Relaxed structures: MnCo3Ga2

Superlattices of MnCo3Ga2 and FeCo3Ga2 were built with (001) interfaces. Each has n planes of Mn and then n of Fe, and n was varied. Each stands free: its atoms and lattice relaxed, so the two kinds of layer share one in-plane lattice. The two pure crystals are given unstrained, in the same structure.

MnFeCo6Ga4 (Cmmm), 2 + 2 superlattice, spin-polarized, relaxed in PBEsol (GPAW):
{"group": "Cmmm", "cell": {"a": 3.976, "b": 11.941, "c": 11.593}, "sites": [["Co", "2b", 0, 0.5, 0], ["Co", "2c", 0, 0.5, 0.5], ["Co", "4i", 0, 0.167, 0], ["Co", "4j", 0, 0.1646, 0.5], ["Co", "4l", 0, 0.5, 0.2528], ["Co", "8n", 0, 0.1658, 0.2505], ["Fe", "4k", 0, 0, 0.3747], ["Ga", "8n", 0, 0.3361, 0.3752], ["Ga", "8n", 0, 0.3378, 0.1253], ["Mn", "4k", 0, 0, 0.1246]]}
